Trigonal Sr2PdSe from first principles

This crystal was built from Ba2PdSe (R-3m) by replacing Ba by Sr.

The geometry is from r2SCAN (VASP, 520 eV cutoff) under symmetry constraints. Values from PBEsol (Quantum ESPRESSO) follow a separate relaxation.

Computing times, on virtual CPUs of a shared Intel Xeon server
Method | k-points | One run
r2SCAN (VASP) | 7×7×7 | not given
PBEsol (Quantum ESPRESSO) | 7×7×7 | 2.3 min on 1 CPU
MS2 (GPAW) | 7×7×7 | not given
LMBJ (VASP) | 7×7×7 | not given
HSE06 (VASP) | 4×4×4 | not given
r2SCANh (VASP) | 4×4×4 | not given
One run is the wall time to compute the 4-atom cell from scratch, at fixed geometry with those k-points, plus any analysis of its bands, orbitals and charges, which differs between methods.

A mobility here is the drift mobility that phonons alone allow, with no impurities, defects or alloy disorder; a Hall mobility can be 0.6 to 2 times that. It is from the Boltzmann equation at the r2SCAN geometry, with bands fitted to a separate HSE06 run and spin–orbit coupling added. The phonons and couplings are PBEsol's, as the program for them takes no meta-GGA. The phonons are adjusted to match the speeds of sound and zone-centre vibrations of r2SCAN (VASP), and PBEsol's permittivity is lowered by a rule tuned to measured ones. In tests with r2SCAN the mobility was 0.7 to 1.2 times the highest measured one for the purest crystals (Si, Ge, GaAs and InP). Across 33 crystals this ratio was typically 1.3, as it was with PBEsol, and between 0.8 and 5 in four cases out of five. A change of under about 10% can be numerical. A review of the runs doubts the band gap from HSE06 (VASP), as the k-points may have missed a band edge, or a crossing of bands.

data_Sr2PdSe
_symmetry_space_group_name_H-M 'R-3m'
_symmetry_Int_Tables_number 166
_cell_length_a 4.391
_cell_length_b 4.391
_cell_length_c 21.954
_cell_angle_alpha 90
_cell_angle_beta 90
_cell_angle_gamma 120
loop_
_atom_site_label
_atom_site_fract_x
_atom_site_fract_y
_atom_site_fract_z
Se1 0 0 0.5
Pd1 0 0 0
Sr1 0 0 0.2499

Band gap (eV): r2SCAN gives 0.90, PBEsol gives 0.61
Formation energy (eV/atom): r2SCAN gives −1.358, PBEsol gives −1.153
Volume per atom (Å³): r2SCAN gives 30.55, PBEsol gives 29.25
Electron mobility at 300 K (mean over directions), in cm²/(V s): r2SCAN gives 267

In r2SCAN the gap is direct; the valence edge is mainly Pd s and Pd d; the conduction edge is mainly Pd p and Sr d. The hybrid r2SCANh in the program VASP disagrees on the band gap, giving 1.25 eV.

At 0 K, r2SCAN finds no imaginary vibration at the zone centre.